Relaxed structures: CaSi2

The amount of Sb in strained CaSi2 was varied, by putting it in place of one Si atom in cells of 48, 24 and 12 atoms. In each cell the atoms and the lattice normal to the strained plane relaxed.

Sb substituting for Si in CaSi2 (R-3m), under -1.2% of biaxial strain in the (0001) plane, 3.12% Sb, relaxed in PBEsol:
{"group": "R3m", "cell": {"a": 15.055, "c": 15.823}, "sites": [["Ca", "3a", 0, 0, 0.7484], ["Ca", "9b", 0.0006, 0.5003, 0.7505], ["Ca", "9b", 0.0835, 0.167, 0.4167], ["Ca", "9b", 0.1726, 0.0863, 0.0866], ["Ca", "18c", 0.0002, 0.2509, 0.7489], ["Sb", "3a", 0, 0, 0.9509], ["Si", "3a", 0, 0, 0.5521], ["Si", "9b", 0.0003, 0.5002, 0.9475], ["Si", "9b", 0.0012, 0.5006, 0.5525], ["Si", "9b", 0.0832, 0.1663, 0.2189], ["Si", "9b", 0.0834, 0.1668, 0.6145], ["Si", "9b", 0.1672, 0.0836, 0.2815], ["Si", "9b", 0.1798, 0.0899, 0.8819], ["Si", "18c", 0.0003, 0.2519, 0.9487], ["Si", "18c", 0.0839, 0.4167, 0.2185]]}

Sb substituting for Si in CaSi2 (R-3m), under -1.2% of biaxial strain in the (0001) plane, 3.12% Sb, relaxed in r2SCAN:
{"group": "R3m", "cell": {"a": 15.055, "c": 16.012}, "sites": [["Ca", "3a", 0, 0, 0.7481], ["Ca", "9b", 0.0005, 0.5003, 0.7505], ["Ca", "9b", 0.0835, 0.1669, 0.4167], ["Ca", "9b", 0.1725, 0.0863, 0.0869], ["Ca", "18c", 0.0001, 0.2508, 0.7488], ["Sb", "3a", 0, 0, 0.9504], ["Si", "3a", 0, 0, 0.5527], ["Si", "9b", 0.0003, 0.5001, 0.9469], ["Si", "9b", 0.0012, 0.5006, 0.5532], ["Si", "9b", 0.0832, 0.1664, 0.2196], ["Si", "9b", 0.0834, 0.1667, 0.6137], ["Si", "9b", 0.1671, 0.0836, 0.2809], ["Si", "9b", 0.1794, 0.0897, 0.8826], ["Si", "18c", 0.0002, 0.2518, 0.948], ["Si", "18c", 0.0839, 0.4167, 0.2192]]}

Sb substituting for Si in CaSi2 (R-3m), under -1.2% of biaxial strain in the (0001) plane, 6.25% Sb, relaxed in PBEsol:
{"group": "R3m", "cell": {"a": 7.528, "c": 31.814}, "sites": [["Ca", "3a", 0, 0, 0.5003], ["Ca", "3a", 0, 0, 0.9997], ["Ca", "9b", 0.002, 0.501, 0.9988], ["Ca", "9b", 0.0091, 0.5046, 0.5018], ["Sb", "3a", 0, 0, 0.1004], ["Si", "3a", 0, 0, 0.4005], ["Si", "3a", 0, 0, 0.5985], ["Si", "3a", 0, 0, 0.9022], ["Si", "9b", 0.0027, 0.5013, 0.0998], ["Si", "9b", 0.0257, 0.5128, 0.399], ["Si", "9b", 0.1667, 0.3334, 0.2343], ["Si", "9b", 0.1672, 0.3345, 0.9324]]}

Sb substituting for Si in CaSi2 (R-3m), under -1.2% of biaxial strain in the (0001) plane, 6.25% Sb, relaxed in r2SCAN:
{"group": "R3m", "cell": {"a": 7.528, "c": 32.197}, "sites": [["Ca", "3a", 0, 0, 0.5003], ["Ca", "3a", 0, 0, 0.9996], ["Ca", "9b", 0.0018, 0.5009, 0.9988], ["Ca", "9b", 0.0089, 0.5045, 0.5019], ["Sb", "3a", 0, 0, 0.1004], ["Si", "3a", 0, 0, 0.4009], ["Si", "3a", 0, 0, 0.5982], ["Si", "3a", 0, 0, 0.9024], ["Si", "9b", 0.0021, 0.501, 0.0993], ["Si", "9b", 0.0245, 0.5122, 0.3993], ["Si", "9b", 0.1667, 0.3334, 0.2347], ["Si", "9b", 0.1672, 0.3344, 0.9321]]}

Sb substituting for Si in CaSi2 (R-3m), under -1.2% of biaxial strain in the (0001) plane, 12.5% Sb, relaxed in PBEsol:
{"group": "R3m", "cell": {"a": 7.528, "c": 16.06}, "sites": [["Ca", "3a", 0, 0, 0.0001], ["Ca", "9b", 0.0113, 0.5056, 0.9986], ["Sb", "3a", 0, 0, 0.7995], ["Si", "3a", 0, 0, 0.1971], ["Si", "9b", 0.0015, 0.5008, 0.8001], ["Si", "9b", 0.0253, 0.5126, 0.2024]]}

Sb substituting for Si in CaSi2 (R-3m), under -1.2% of biaxial strain in the (0001) plane, 12.5% Sb, relaxed in r2SCAN:
{"group": "R3m", "cell": {"a": 7.528, "c": 16.256}, "sites": [["Ca", "3a", 0, 0, 0.0004], ["Ca", "9b", 0.011, 0.5055, 0.9984], ["Sb", "3a", 0, 0, 0.7996], ["Si", "3a", 0, 0, 0.1964], ["Si", "9b", 0.001, 0.5005, 0.8011], ["Si", "9b", 0.0239, 0.512, 0.2017]]}
